Relaxed structures: CsGdS2

One point defect at a time was put into CsGdS2: Cs vacancy; Gd vacancy. The perfect cell has 32 atoms. Its lattice was held, and the atoms relaxed.

A neutral Cs vacancy in CsGdS2 (P63/mmc), 32-atom cell, spin-polarized, relaxed in PBEsol:
{"group": "P-6m2", "cell": {"a": 8.159, "c": 15.816}, "sites": [["Cs", "1f", "2/3", "1/3", 0.5], ["Cs", "3j", 0.0023, 0.5012, 0], ["Cs", "3k", 0.1663, 0.3325, 0.5], ["Gd", "2h", "1/3", "2/3", 0.2519], ["Gd", "6n", 0.332, 0.166, 0.249], ["S", "2g", 0, 0, 0.3427], ["S", "2i", "2/3", "1/3", 0.1588], ["S", "6n", 0.1683, 0.3367, 0.1612], ["S", "6n", 0.5012, 0.0024, 0.3435]]}

A neutral Cs vacancy in CsGdS2 (P63/mmc), 32-atom cell, spin-polarized, relaxed in r2SCAN:
{"group": "P-6m2", "cell": {"a": 8.265, "c": 16.111}, "sites": [["Cs", "1d", "1/3", "2/3", 0.5], ["Cs", "3j", 0.1657, 0.3315, 0], ["Cs", "3k", 0.3341, 0.167, 0.5], ["Gd", "2g", 0, 0, 0.2517], ["Gd", "6n", 0.5007, 0.0014, 0.249], ["S", "2h", "1/3", "2/3", 0.1598], ["S", "2i", "2/3", "1/3", 0.3421], ["S", "6n", 0.1677, 0.3353, 0.3429], ["S", "6n", 0.3303, 0.1652, 0.1619]]}

A neutral Gd vacancy in CsGdS2 (P63/mmc), 32-atom cell, spin-polarized, relaxed in PBEsol:
{"group": "P-3m1", "cell": {"a": 8.159, "c": 15.816}, "sites": [["Cs", "2d", "1/3", "2/3", 0.7424], ["Cs", "6i", 0.1647, 0.3294, 0.2462], ["Gd", "1b", 0, 0, 0.5], ["Gd", "3e", 0, 0.5, 0], ["Gd", "3f", 0, 0.5, 0.5], ["S", "2d", "1/3", "2/3", 0.0943], ["S", "2d", "1/3", "2/3", 0.4071], ["S", "6i", 0.1662, 0.3324, 0.5914], ["S", "6i", 0.1814, 0.3628, 0.9039]]}

A neutral Gd vacancy in CsGdS2 (P63/mmc), 32-atom cell, spin-polarized, relaxed in r2SCAN:
{"group": "P-3m1", "cell": {"a": 8.265, "c": 16.111}, "sites": [["Cs", "2d", "1/3", "2/3", 0.7389], ["Cs", "6i", 0.166, 0.3319, 0.2483], ["Gd", "1b", 0, 0, 0.5], ["Gd", "3e", 0, 0.5, 0], ["Gd", "3f", 0, 0.5, 0.5], ["S", "2d", "1/3", "2/3", 0.093], ["S", "2d", "1/3", "2/3", 0.4079], ["S", "6i", 0.1661, 0.3323, 0.5909], ["S", "6i", 0.1818, 0.3635, 0.903]]}
